Relaxed structures: Hf4TiSSe9

Sheets with different numbers of layers were taken from layered Hf4TiSSe9, stacked as in the bulk. Each sheet stands free in vacuum, and its atoms and in-plane lattice relaxed.

Hf4TiSSe9 (Cm), relaxed in rVV10 (our DFT code):
{"group": "Cm", "cell": {"a": 22.905, "b": 3.753, "c": 8.966, "beta": 104.16}, "sites": [["Hf", "2a", 0.0012, 0, 0.9975], ["Hf", "2a", 0.1044, 0.5, 0.7982], ["Hf", "2a", 0.2988, 0.5, 0.4076], ["Hf", "2a", 0.3992, 0, 0.2007], ["S", "2a", 0.182, 0, 0.8649], ["Se", "2a", 0.0165, 0, 0.7098], ["Se", "2a", 0.0876, 0.5, 0.0866], ["Se", "2a", 0.119, 0.5, 0.5113], ["Se", "2a", 0.2129, 0, 0.3227], ["Se", "2a", 0.2807, 0.5, 0.6915], ["Se", "2a", 0.3126, 0.5, 0.115], ["Se", "2a", 0.3851, 0, 0.4918], ["Se", "2a", 0.4147, 0, 0.9116], ["Se", "2a", 0.4855, 0.5, 0.2876], ["Ti", "2a", 0.1997, 0, 0.6033]]}

Hf4TiSSe9 (Cm), relaxed in r2SCAN+D3(BJ) (our DFT code):
{"group": "Cm", "cell": {"a": 22.732, "b": 3.709, "c": 8.915, "beta": 103.51}, "sites": [["Hf", "2a", 0.0012, 0, 0.998], ["Hf", "2a", 0.1038, 0.5, 0.7974], ["Hf", "2a", 0.2988, 0.5, 0.4075], ["Hf", "2a", 0.3993, 0, 0.2013], ["S", "2a", 0.1812, 0, 0.8624], ["Se", "2a", 0.0174, 0, 0.7124], ["Se", "2a", 0.0867, 0.5, 0.0832], ["Se", "2a", 0.12, 0.5, 0.5138], ["Se", "2a", 0.214, 0, 0.3253], ["Se", "2a", 0.2796, 0.5, 0.6884], ["Se", "2a", 0.3139, 0.5, 0.1183], ["Se", "2a", 0.3841, 0, 0.4891], ["Se", "2a", 0.4159, 0, 0.9148], ["Se", "2a", 0.4847, 0.5, 0.2848], ["Ti", "2a", 0.1995, 0, 0.6032]]}

Hf4TiSSe9 (Cm), relaxed in vdW-DF3-opt1 (Quantum ESPRESSO):
{"group": "Cm", "cell": {"a": 22.536, "b": 3.686, "c": 8.828, "beta": 103.81}, "sites": [["Hf", "2a", 0.0012, 0, 0.9975], ["Hf", "2a", 0.1043, 0.5, 0.7981], ["Hf", "2a", 0.2987, 0.5, 0.4077], ["Hf", "2a", 0.3992, 0, 0.2007], ["S", "2a", 0.1826, 0, 0.8662], ["Se", "2a", 0.0163, 0, 0.7086], ["Se", "2a", 0.0879, 0.5, 0.0876], ["Se", "2a", 0.1191, 0.5, 0.5105], ["Se", "2a", 0.2125, 0, 0.3218], ["Se", "2a", 0.2808, 0.5, 0.6924], ["Se", "2a", 0.3123, 0.5, 0.1142], ["Se", "2a", 0.3853, 0, 0.4928], ["Se", "2a", 0.4144, 0, 0.9104], ["Se", "2a", 0.4858, 0.5, 0.2885], ["Ti", "2a", 0.1997, 0, 0.6032]]}

Hf4TiSSe9 (Cm), relaxed in r2SCAN+rVV10 (our DFT code):
{"group": "Cm", "cell": {"a": 22.745, "b": 3.71, "c": 8.92, "beta": 103.48}, "sites": [["Hf", "2a", 0.0012, 0, 0.9979], ["Hf", "2a", 0.1037, 0.5, 0.7972], ["Hf", "2a", 0.2989, 0.5, 0.4075], ["Hf", "2a", 0.3994, 0, 0.2014], ["S", "2a", 0.1811, 0, 0.8625], ["Se", "2a", 0.0172, 0, 0.7124], ["Se", "2a", 0.0866, 0.5, 0.0831], ["Se", "2a", 0.1199, 0.5, 0.5137], ["Se", "2a", 0.214, 0, 0.3254], ["Se", "2a", 0.2796, 0.5, 0.6885], ["Se", "2a", 0.3139, 0.5, 0.1185], ["Se", "2a", 0.3842, 0, 0.4893], ["Se", "2a", 0.4158, 0, 0.915], ["Se", "2a", 0.4847, 0.5, 0.2849], ["Ti", "2a", 0.1996, 0, 0.6029]]}

A sheet of Hf4TiSSe9 (Cm), 1 layer, relaxed in HSE06+D3 (VASP):
15
Lattice="16.0672 0.002 0 -0.426 3.6733 0 0 0 16.2107" pbc="T T F"
Se 10.522 1.22 6.48
Se 0.932 1.969 6.544
Se 13.55 3.433 6.505
Se 7.036 2.677 6.6
S 4.301 0.499 6.797
Hf 9.23 2.932 8.046
Hf 0.04 0.005 8.099
Ti 6.313 0.732 8.129
Hf 12.666 1.469 8.055
Hf 3.043 2.214 8.155
Se 8.379 0.972 9.616
Se 14.788 1.715 9.643
Se 11.369 3.18 9.621
Se 2.136 0.248 9.719
Se 5.183 2.462 9.673

A sheet of Hf4TiSSe9 (Cm), 1 layer, relaxed in rVV10 (our DFT code):
15
Lattice="16.2812 -0.0049 0 -0.4332 3.7358 0 0 0 16.2107" pbc="T T F"
Se 10.664 1.237 6.452
Se 0.939 2.002 6.517
Se 13.728 3.485 6.483
Se 7.133 2.72 6.567
S 4.35 0.505 6.778
Hf 9.347 2.977 8.041
Hf 0.044 0.005 8.102
Ti 6.396 0.742 8.122
Hf 12.836 1.489 8.062
Hf 3.09 2.251 8.147
Se 8.489 0.984 9.642
Se 2.166 0.251 9.748
Se 14.986 1.738 9.676
Se 5.251 2.502 9.696
Se 11.515 3.228 9.651

A sheet of Hf4TiSSe9 (Cm), 1 layer, relaxed in r2SCAN+D3(BJ) (our DFT code):
15
Lattice="16.1287 -0.0028 0 -0.4287 3.6968 0 0 0 16.2107" pbc="T T F"
Se 10.561 1.225 6.482
Se 0.934 1.982 6.545
Se 13.601 3.451 6.508
Se 7.067 2.693 6.6
S 4.313 0.5 6.796
Hf 9.262 2.947 8.046
Hf 0.041 0.005 8.099
Ti 6.337 0.735 8.129
Hf 12.714 1.474 8.057
Hf 3.056 2.228 8.152
Se 8.413 0.976 9.617
Se 14.845 1.722 9.643
Se 11.411 3.197 9.62
Se 2.145 0.249 9.718
Se 5.199 2.476 9.672

A sheet of Hf4TiSSe9 (Cm), 1 layer, relaxed in vdW-DF3-opt1 (Quantum ESPRESSO):
15
Lattice="16.0767 -0.0057 0 -0.428 3.6907 0 0 0 16.2107" pbc="T T F"
Se 10.529 1.221 6.468
Se 0.931 1.978 6.545
Se 13.559 3.443 6.503
Se 7.035 2.686 6.59
S 4.298 0.498 6.794
Hf 9.226 2.94 8.035
Hf 0.042 0.005 8.106
Ti 6.316 0.732 8.124
Hf 12.671 1.469 8.057
Hf 3.051 2.224 8.157
Se 8.384 0.972 9.618
Se 11.368 3.189 9.625
Se 2.14 0.248 9.732
Se 14.794 1.716 9.656
Se 5.195 2.473 9.675

A sheet of Hf4TiSSe9 (Cm), 1 layer, relaxed in r2SCAN+rVV10 (our DFT code):
15
Lattice="16.1146 -0.0029 0 -0.4284 3.6937 0 0 0 16.2107" pbc="T T F"
Se 10.553 1.224 6.48
Se 0.931 1.98 6.547
Se 13.59 3.448 6.507
Se 7.061 2.691 6.6
S 4.308 0.5 6.795
Hf 9.256 2.945 8.045
Hf 0.041 0.005 8.101
Ti 6.332 0.734 8.129
Hf 12.704 1.473 8.056
Hf 3.053 2.226 8.153
Se 8.407 0.975 9.617
Se 14.83 1.72 9.644
Se 11.402 3.194 9.619
Se 2.141 0.248 9.719
Se 5.194 2.474 9.673

A sheet of Hf4TiSSe9 (Cm), 2 layers, relaxed in HSE06+D3 (VASP):
30
Lattice="16.0551 0.0022 0 -0.4256 3.6702 0 0 0 22.3652" pbc="T T F"
Se 10.518 1.22 6.409
Se 0.927 1.967 6.442
Se 13.532 3.429 6.427
Se 7.043 2.677 6.52
S 4.313 0.5 6.693
Hf 0.041 0.005 8.004
Ti 6.314 0.732 8.049
Hf 12.657 1.468 7.987
Hf 3.044 2.213 8.041
Hf 9.226 2.93 7.976
Se 8.373 0.971 9.542
Se 2.144 0.249 9.607
Se 14.79 1.715 9.557
Se 5.173 2.46 9.577
Se 11.364 3.178 9.553
Se 4.283 0.497 12.779
Se 0.85 1.958 12.751
Se 7.289 2.705 12.786
Se 13.433 3.418 12.823
S 10.68 1.239 12.995
Ti 12.686 1.471 14.332
Hf 2.98 2.205 14.334
Hf 15.604 3.669 14.307
Hf 6.418 0.744 14.356
Hf 9.421 2.952 14.357
Se 2.105 0.244 15.896
Se 8.538 0.99 15.94
Se 14.731 1.708 15.859
Se 5.113 2.453 15.911
Se 11.557 3.2 15.877

A sheet of Hf4TiSSe9 (Cm), 2 layers, relaxed in rVV10 (our DFT code):
30
Lattice="16.279 -0.0047 0 -0.4331 3.7349 0 0 0 22.3652" pbc="T T F"
Se 10.666 1.237 6.469
Se 0.932 2.001 6.482
Se 13.711 3.483 6.488
Se 7.147 2.721 6.58
S 4.377 0.508 6.749
Hf 0.051 0.006 8.078
Ti 6.414 0.744 8.147
Hf 12.839 1.489 8.082
Hf 3.098 2.252 8.091
Hf 9.353 2.977 8.054
Se 2.177 0.252 9.7
Se 8.496 0.985 9.662
Se 15.002 1.74 9.668
Se 5.234 2.5 9.689
Se 11.518 3.228 9.675
Se 4.336 0.503 12.691
Se 0.865 1.993 12.661
Se 7.371 2.747 12.68
Se 13.635 3.474 12.693
S 10.816 1.254 12.861
Ti 12.854 1.491 14.211
Hf 9.558 3.001 14.248
Hf 15.812 3.726 14.239
Hf 6.508 0.755 14.293
Hf 3.018 2.243 14.279
Se 14.918 1.73 15.805
Se 11.714 3.251 15.794
Se 2.125 0.246 15.864
Se 8.672 1.006 15.875
Se 5.188 2.494 15.878

A sheet of Hf4TiSSe9 (Cm), 2 layers, relaxed in r2SCAN+D3(BJ) (our DFT code):
30
Lattice="16.1145 -0.0025 0 -0.4283 3.693 0 0 0 22.3652" pbc="T T F"
Se 10.557 1.224 6.496
Se 0.929 1.979 6.513
Se 13.577 3.446 6.51
Se 7.077 2.692 6.606
S 4.334 0.503 6.766
Hf 0.046 0.005 8.076
Ti 6.345 0.736 8.141
Hf 12.707 1.474 8.073
Hf 3.062 2.226 8.104
Hf 9.261 2.945 8.06
Se 8.411 0.975 9.632
Se 14.85 1.722 9.633
Se 11.407 3.194 9.64
Se 2.155 0.25 9.673
Se 5.184 2.473 9.658
Se 4.291 0.498 12.719
Se 0.855 1.97 12.689
Se 7.299 2.718 12.71
Se 13.494 3.436 12.731
S 10.71 1.242 12.888
Ti 12.728 1.476 14.229
Hf 15.655 3.687 14.237
Hf 6.44 0.747 14.288
Hf 2.987 2.218 14.276
Hf 9.457 2.968 14.256
Se 2.104 0.244 15.833
Se 8.58 0.995 15.848
Se 14.773 1.713 15.78
Se 5.134 2.467 15.845
Se 11.592 3.216 15.776

A sheet of Hf4TiSSe9 (Cm), 2 layers, relaxed in vdW-DF3-opt1 (Quantum ESPRESSO):
30
Lattice="16.0477 -0.0053 0 -0.4271 3.6831 0 0 0 22.3652" pbc="T T F"
Se 10.516 1.22 6.534
Se 0.934 1.975 6.573
Se 13.53 3.435 6.556
Se 7.041 2.683 6.653
S 4.318 0.501 6.829
Hf 0.055 0.006 8.143
Hf 12.658 1.468 8.122
Hf 9.222 2.936 8.106
Ti 6.326 0.734 8.199
Hf 3.062 2.221 8.179
Se 8.383 0.972 9.697
Se 14.785 1.715 9.708
Se 5.182 2.467 9.732
Se 11.359 3.184 9.703
Se 2.149 0.249 9.758
Se 4.277 0.496 12.635
Se 0.842 1.964 12.607
Se 7.27 2.709 12.643
Se 13.421 3.423 12.663
S 10.659 1.236 12.829
Hf 6.41 0.743 14.23
Ti 12.667 1.469 14.175
Hf 2.967 2.21 14.2
Hf 9.416 2.958 14.211
Hf 15.577 3.673 14.168
Se 14.708 1.706 15.729
Se 11.55 3.206 15.733
Se 2.091 0.243 15.769
Se 8.537 0.99 15.81
Se 5.101 2.458 15.791

A sheet of Hf4TiSSe9 (Cm), 2 layers, relaxed in r2SCAN+rVV10 (our DFT code):
30
Lattice="16.1099 -0.0026 0 -0.4282 3.6922 0 0 0 22.3652" pbc="T T F"
Se 10.556 1.224 6.491
Se 0.925 1.978 6.511
Se 13.573 3.445 6.508
Se 7.075 2.691 6.598
S 4.328 0.502 6.759
Hf 0.044 0.005 8.075
Ti 6.342 0.735 8.131
Hf 12.703 1.473 8.07
Hf 3.058 2.226 8.1
Hf 9.258 2.945 8.053
Se 8.408 0.975 9.625
Se 14.844 1.721 9.634
Se 11.402 3.193 9.637
Se 2.153 0.25 9.672
Se 5.182 2.472 9.653
Se 4.292 0.498 12.716
Se 0.854 1.97 12.689
Se 7.3 2.717 12.712
Se 13.49 3.435 12.738
S 10.708 1.242 12.896
Ti 12.727 1.476 14.24
Hf 15.653 3.686 14.241
Hf 6.439 0.747 14.29
Hf 2.988 2.218 14.275
Hf 9.454 2.967 14.265
Se 2.108 0.244 15.833
Se 14.774 1.713 15.786
Se 5.132 2.466 15.846
Se 11.589 3.215 15.786
Se 8.575 0.994 15.855
